Co4HfAl3 (Im-3m)

This crystal was derived from CoFe (Pm-3m) by replacing 75% of the Fe by Al in an ordered pattern, then replacing Fe by Hf.

Method
The geometry is from PBE (GPAW, 650 eV cutoff) under symmetry constraints. Values from the machine-learned potential PET-OMat-S, r2SCAN (our DFT code) and LDA (our DFT code) follow a separate relaxation.

Computing times, on virtual CPUs of a shared Intel Xeon (Granite Rapids) server
Method | k-points | One run
PBE (GPAW) | 9×9×9 | not given
LDA (our DFT code) | 9×9×9 | 50 s on 1 CPU
r2SCAN (our DFT code) | 9×9×9 | 2.9 min on 1 CPU
PET-OMat-S | n/a | under 1 s on 1 CPU
One run is the wall time to compute the 8-atom cell from scratch, at fixed geometry with those k-points, plus any analysis of its bands, orbitals and charges, which differs between methods.

The density of states is a broadened average over interpolated bands, and can be 20% or more from the value at the Fermi level itself. The spins were started parallel, and another order may lie lower.

Properties
Property | PBE | PET-OMat-S | r2SCAN | LDA
Formation energy (eV/atom) | −0.503 | −0.533 | −0.462 | n/a
Spin moment per atom (μB) | 0.11 | n/a | 0.13 | 0.00
Volume per atom (Å³) | 12.81 | 12.70 | 12.48 | n/a
Bulk modulus (GPa) | n/a | 166 | n/a | n/a
Density of states at E_F (states/eV per atom) | 0.51 | n/a | 0.37 | 0.57

It has no band gap in PBE, and the states at the Fermi level are mainly Co d.

Stability
At 0 K, PET-OMat-S finds no imaginary vibration in a supercell of 64 atoms.

Structure
data_Co4HfAl3
_symmetry_space_group_name_H-M 'Im-3m'
_symmetry_Int_Tables_number 229
_cell_length_a 5.896
_cell_length_b 5.896
_cell_length_c 5.896
_cell_angle_alpha 90
_cell_angle_beta 90
_cell_angle_gamma 90
loop_
_atom_site_label
_atom_site_fract_x
_atom_site_fract_y
_atom_site_fract_z
Al1 0 0 0.5
Hf1 0 0 0
Co1 0.25 0.25 0.25